Hexagonal ErMn6Ge6 from first principles

The starting structure is Materials Project mp-3453.

VASP relaxed the atoms and the lattice in PBE, with PBE PAW potentials (Mn_pv, Ge_d, Er_3), a 520 eV cutoff, Gaussian smearing of 0.1 eV and 6×6×2 k-points along the computed cell's own vectors. The spins are collinear and spin–orbit coupling is left out, so no moment has an orbital part. An atom's moment is the part within a sphere round it, so the atoms' moments needn't add up to the cell's. In a test, such moments on V to Ni lay typically 0.2 to 0.4 μB from measured ordered moments. In a test, a search of spin orders like the one below ended with antiparallel spins for three in four known antiferromagnets, and with parallel ones for seven in eight ferromagnets.

Computing times, on virtual CPUs of a shared server
Method | k-points | Work | Runs | Total CPU time
PBE (VASP) | 6×6×2 | 1 cell of 26 atoms, relaxed | 7 | 5.8 h
A total includes any relaxation, mostly from another method's geometry, and further runs for band edges, spin states, other properties or references, whose cells and meshes can differ.

The 4f electrons of Er are frozen in the core, as in Er³⁺, so no computed moment includes theirs. By Hund's rules the free ion has 9 μB, from spin and orbit together, and a crystal's field can lower that. The PBE formation energy is against the pure elements, each relaxed by the same method, and has no fitted corrections. In a test on known compounds, such values lay typically 0.05 eV per atom from measured enthalpies, and over 0.18 in one case of ten. It doesn't show whether the crystal is stable against other compounds.

The crystal is hexagonal (P6/mmm). Its 26-atom cell in fractional coordinates:
a, b, c = 5.177, 5.177, 16.231 Å; α, β, γ = 90°, 90°, 120°
Mn 0.5 0 0.1251
Mn 0.5 0.5 0.1251
Mn 0 0.5 0.1251
Mn 0.5 0 0.3749
Mn 0.5 0.5 0.3749
Mn 0 0.5 0.3749
Mn 0.5 0 0.6251
Mn 0.5 0.5 0.6251
Mn 0 0.5 0.6251
Mn 0.5 0 0.8749
Mn 0.5 0.5 0.8749
Mn 0 0.5 0.8749
Ge 0 0 0.3281
Ge 0.3333 0.6667 0
Ge 0.6667 0.3333 0
Ge 0.3333 0.6667 0.25
Ge 0.6667 0.3333 0.25
Ge 0 0 0.1719
Ge 0 0 0.8281
Ge 0.3333 0.6667 0.5
Ge 0.6667 0.3333 0.5
Ge 0.3333 0.6667 0.75
Ge 0.6667 0.3333 0.75
Ge 0 0 0.6719
Er 0 0 0
Er 0 0 0.5

Spin moments in μB, without the 4f electrons of Er, in the same order of atoms:
PBE: 2.10 2.10 2.10 2.10 2.10 2.10 −2.10 −2.10 −2.10 −2.10 −2.10 −2.10 −0.10 0.00 0.00 −0.11 −0.11 −0.10 0.10 0.00 0.00 0.11 0.11 0.10 0.00 0.00

Net spin moment of the 26-atom cell, without the 4f electrons of Er: PBE gives 0.00 μB
Formation energy: PBE gives −0.312 eV/atom
Volume: PBE gives 14.49 Å³ per atom

In PBE the state given has antiparallel spins that cancel, and no gap or one of under 0.1 eV. Its spins started with sizes of 4 μB on Mn. The cell was doubled to hold this order. The crystal was first relaxed from a start with parallel spins, and two other patterns of signs were then tried at that geometry. The lower lay 5 meV per atom of Mn below the first state, so it was relaxed in its turn and is the one given. The first had parallel spins, with a net moment of 23.11 μB for this cell. So small a difference leaves the true order open. The relaxation kept the symmetry of the atoms and their starting spins. Any distortions of under 0.02 Å were then averaged out.

The measured lattice constant a is 5.221 Å (quoted by Mazet, 2000), while PBE gives 5.177 Å. The measured lattice constant c is 8.142 Å (quoted by Mazet, 2000), while PBE gives 8.115 Å. The measured ordered moment of Mn is 2.03 μB at 2 K (quoted by Mazet, 2000; it includes the orbital moment).